Relaxed structures: Al4NAs2Sb

In Al4NAs2Sb, every Sb atom was replaced by P or Bi. Each began in the structure of Al4NAs2Sb, and the atoms and the lattice relaxed within its symmetry.

Al4NAs2Sb (I-4), relaxed in vdW-DF3-opt2 (Quantum ESPRESSO):
{"group": "I-4", "cell": {"a": 5.508, "c": 10.776}, "sites": [["Al", "8g", 0.1939, 0.7182, 0.1449], ["As", "2a", 0, 0, 0], ["As", "2d", 0, 0.5, 0.75], ["N", "2c", 0, 0.5, 0.25], ["Sb", "2b", 0, 0, 0.5]]}

Al4NAs2P (I-4), relaxed in vdW-DF3-opt2 (Quantum ESPRESSO):
{"group": "I-4", "cell": {"a": 5.334, "c": 10.439}, "sites": [["Al", "8g", 0.2022, 0.2856, 0.362], ["As", "2a", 0, 0, 0], ["As", "2d", 0, 0.5, 0.75], ["N", "2c", 0, 0.5, 0.25], ["P", "2b", 0, 0, 0.5]]}

Al4NAs2P (I-4), relaxed in HSE06 (our DFT code):
{"group": "I-4", "cell": {"a": 5.307, "c": 10.395}, "sites": [["Al", "8g", 0.2025, 0.2859, 0.3618], ["As", "2a", 0, 0, 0], ["As", "2d", 0, 0.5, 0.75], ["N", "2c", 0, 0.5, 0.25], ["P", "2b", 0, 0, 0.5]]}

Al4NAs2P (I-4), relaxed in LDA (CP2K):
{"group": "I-4", "cell": {"a": 5.266, "c": 10.306}, "sites": [["Al", "8g", 0.2025, 0.2859, 0.362], ["As", "2a", 0, 0, 0], ["As", "2d", 0, 0.5, 0.75], ["N", "2c", 0, 0.5, 0.25], ["P", "2b", 0, 0, 0.5]]}

Al4NAs2Bi (I-4), relaxed in PBEsol (our DFT code):
{"group": "I-4", "cell": {"a": 5.522, "c": 10.78}, "sites": [["Al", "8g", 0.1882, 0.7229, 0.1473], ["As", "2a", 0, 0, 0], ["As", "2d", 0, 0.5, 0.75], ["Bi", "2b", 0, 0, 0.5], ["N", "2c", 0, 0.5, 0.25]]}

Al4NAs2Bi (I-4), relaxed in vdW-DF3-opt2 (Quantum ESPRESSO):
{"group": "I-4", "cell": {"a": 5.55, "c": 10.86}, "sites": [["Al", "8g", 0.1889, 0.7219, 0.1466], ["As", "2a", 0, 0, 0], ["As", "2d", 0, 0.5, 0.75], ["Bi", "2b", 0, 0, 0.5], ["N", "2c", 0, 0.5, 0.25]]}

Al4NAs2Bi (I-4), relaxed in HSE06 (our DFT code):
{"group": "I-4", "cell": {"a": 5.515, "c": 10.812}, "sites": [["Al", "8g", 0.1891, 0.7218, 0.1466], ["As", "2a", 0, 0, 0], ["As", "2d", 0, 0.5, 0.75], ["Bi", "2b", 0, 0, 0.5], ["N", "2c", 0, 0.5, 0.25]]}

Al4NAs2Bi (I-4), relaxed in LDA (CP2K):
{"group": "I-4", "cell": {"a": 5.473, "c": 10.699}, "sites": [["Al", "8g", 0.1894, 0.7219, 0.1463], ["As", "2a", 0, 0, 0], ["As", "2d", 0, 0.5, 0.75], ["Bi", "2b", 0, 0, 0.5], ["N", "2c", 0, 0.5, 0.25]]}
